Computed properties of Hg4Zn3Te7 (R3m)

The starting structure is that of HgTe (F-43m), with 3/7 of the Hg replaced by Zn in one ordered arrangement.

The geometry is from r2SCAN (VASP, 450 eV cutoff) under symmetry constraints. Single-point runs followed with the hybrid HSE06 (VASP). Values from PBEsol (VASP) follow a separate relaxation.

Computing times, on virtual CPUs of a shared Intel Xeon server
Method | k-points | One run
r2SCAN (VASP) | 7×7×7 | 8.4 min on 16 CPUs
PBEsol (VASP) | 7×7×7 | 4.1 min on 12 CPUs
HSE06 (VASP) | 4×4×4 | 52 min on 16 CPUs
One run is the wall time to compute the 14-atom cell from scratch, at fixed geometry with those k-points, plus any analysis of its bands, orbitals and charges, which differs between methods.

Spin-orbit coupling is left out of the properties listed below, though the crystal holds Hg and Te.

Property | r2SCAN | HSE06 | PBEsol
Band gap (eV) | 0.08 | 0.50 | 0.00
Formation energy (eV/atom) | −0.331 | n/a | −0.233
Volume per atom (Å³) | 32.48 | n/a | 31.69

The r2SCAN gap is so narrow that the bands may be crossed or inverted.

At 0 K, the machine-learned potential SevenNet-l3i5 finds no imaginary vibration in a supercell of 56 atoms.

{"space_group": "R3m (No. 160, hexagonal axes)", "abc_angstrom": [4.504, 4.504, 77.622], "angles": [90, 90, 120], "sites": [["Zn", "3a", 0, 0, 0.43], ["Zn", "3a", 0, 0, 0.8577], ["Zn", "3a", 0, 0, 0.5689], ["Te", "3a", 0, 0, 0.0363], ["Te", "3a", 0, 0, 0.7533], ["Te", "3a", 0, 0, 0.464], ["Te", "3a", 0, 0, 0.1809], ["Te", "3a", 0, 0, 0.892], ["Te", "3a", 0, 0, 0.6029], ["Te", "3a", 0, 0, 0.3195], ["Hg", "3a", 0, 0, 0], ["Hg", "3a", 0, 0, 0.7168], ["Hg", "3a", 0, 0, 0.1445], ["Hg", "3a", 0, 0, 0.2833]]}

Zn has 4 Te at 2.64 to 2.72 Å; Hg has 4 Te at 2.81 to 2.83 Å.